Relaxed structures: YScSi2O7

One point defect at a time was put into YScSi2O7: O vacancy (site 1 of 4); O vacancy (site 2 of 4); Si interstitial. The perfect cell has 33 atoms. Its lattice was held, and the atoms relaxed.

A neutral O vacancy (site 1 of 4) in YScSi2O7 (C2), 33-atom cell, relaxed in r2SCAN (VASP):
32
Lattice="-5.7136 0 -4.6655 -4.3658 4.3469 4.5383 4.3658 4.3469 -4.5383" pbc="T T T"
Si -0.263 4.303 -7.255
O -1.834 4.561 -6.891
Si -3.4 4.318 -6.526
O 0.507 4.228 -5.827
O -3.619 2.947 -5.671
O -3.797 5.616 -5.621
Sc -5.622 5.967 -4.684
Sc -2.412 1.58 -4.581
Y -2.313 6.963 -4.648
O -4.243 1.269 -3.615
O -0.848 5.636 -3.644
O -4.448 7.304 -3.621
O -1.243 3.006 -3.524
O -5.185 4.333 -3.382
O 1.518 4.308 -3.275
Si -1.327 4.407 -2.687
O -2.864 4.772 -2.263
Si -4.426 4.387 -1.949
O -7.294 4.346 -1.417
O -0.486 4.348 -1.304
O -4.559 2.988 -1.118
O -1.461 1.222 -0.978
O -4.939 5.641 -1.036
Sc -3.319 1.573 -0.07
Y -0.012 2.576 -0.009
Y -3.535 6.867 0.143
O -1.771 5.712 0.87
O -2.153 3.037 0.965
O -6.223 4.303 1.235
Si -2.292 4.443 1.793
O -3.859 4.928 2.006
Si -5.322 4.24 2.65

A neutral O vacancy (site 1 of 4) in YScSi2O7 (C2), 33-atom cell, relaxed in PBEsol (VASP):
32
Lattice="-5.6857 0 -4.6694 -4.3476 4.3366 4.546 4.3476 4.3366 -4.546" pbc="T T T"
Si -0.245 4.293 -7.266
O -1.82 4.554 -6.891
Si -3.393 4.306 -6.529
O 0.527 4.214 -5.827
O -3.612 2.928 -5.67
O -3.783 5.613 -5.619
Sc -5.59 5.946 -4.677
Y -2.299 6.949 -4.655
Sc -2.4 1.58 -4.586
O -0.834 5.64 -3.65
O -4.222 1.28 -3.623
O -4.422 7.278 -3.634
O -1.226 2.992 -3.537
O -5.178 4.321 -3.388
O 1.499 4.298 -3.287
Si -1.305 4.398 -2.692
O -2.849 4.767 -2.265
Si -4.415 4.375 -1.945
O -7.247 4.335 -1.41
O -0.464 4.338 -1.297
O -4.544 2.97 -1.109
O -1.459 1.229 -0.977
O -4.921 5.64 -1.03
Sc -3.301 1.572 -0.069
Y -0.015 2.568 -0.011
Y -3.517 6.851 0.143
O -1.762 5.707 0.863
O -2.131 3.015 0.96
O -6.223 4.294 1.231
Si -2.275 4.428 1.793
O -3.851 4.914 1.998
Si -5.316 4.217 2.658

A neutral Si interstitial in YScSi2O7 (C2), 33-atom cell, relaxed in r2SCAN (VASP):
34
Lattice="-5.7136 0 -4.6655 -4.3658 4.3469 4.5383 4.3658 4.3469 -4.5383" pbc="T T T"
Si -0.434 3.917 -6.948
Si -3.442 4.161 -6.439
O -1.891 3.588 -6.294
O -4.033 2.771 -5.818
O 0.653 3.996 -5.772
O -3.62 5.54 -5.612
Sc -2.341 1.884 -4.848
Y -2.343 7.083 -4.594
Y -5.752 2.677 -4.531
O -0.765 5.698 -3.798
O -4.436 7.296 -3.647
O -1.123 3.096 -3.55
O -5.215 4.566 -3.468
O 1.815 4.312 -3.299
O -5.071 1.099 -2.965
Si -1.265 4.516 -2.782
Si -3.698 2.102 -2.475
O -2.809 4.95 -2.428
Si -4.384 4.659 -2.112
O -7.364 4.445 -1.385
O -0.465 4.428 -1.383
O -0.886 7.364 -1.392
O -4.641 3.212 -1.345
O -4.82 5.79 -1.073
O -1.237 1.222 -0.925
Sc 0.064 6.053 -0.206
Sc -3.166 1.521 -0.045
Y -3.44 6.848 0.302
O -1.699 5.706 0.875
O -2.122 3.051 1.005
O -6.29 4.554 1.138
Si -2.262 4.469 1.78
O -3.854 4.894 1.8
Si -5.324 4.473 2.462

A neutral Si interstitial in YScSi2O7 (C2), 33-atom cell, relaxed in PBEsol (VASP):
34
Lattice="-5.6857 0 -4.6694 -4.3476 4.3366 4.546 4.3476 4.3366 -4.546" pbc="T T T"
Si -0.419 3.906 -6.96
Si -3.45 4.158 -6.443
O -1.885 3.584 -6.296
O -4.016 2.744 -5.826
O 0.669 4.004 -5.772
O -3.61 5.541 -5.602
Sc -2.324 1.881 -4.885
Y -2.329 7.067 -4.595
Y -5.716 2.663 -4.522
O -0.759 5.69 -3.806
O -4.405 7.259 -3.651
O -1.116 3.069 -3.558
O -5.221 4.542 -3.46
O 1.781 4.319 -3.31
O -5.034 1.097 -2.994
Si -1.246 4.497 -2.783
Si -3.634 2.093 -2.5
O -2.791 4.94 -2.426
Si -4.367 4.624 -2.104
O -7.317 4.431 -1.38
O -0.435 4.409 -1.377
O -0.886 7.338 -1.389
O -4.606 3.183 -1.301
O -4.795 5.788 -1.074
O -1.241 1.229 -0.913
Sc 0.063 6.039 -0.203
Sc -3.165 1.538 -0.052
Y -3.427 6.839 0.3
O -1.689 5.71 0.87
O -2.112 3.036 0.996
O -6.295 4.558 1.138
Si -2.244 4.46 1.778
O -3.845 4.892 1.792
Si -5.318 4.468 2.47
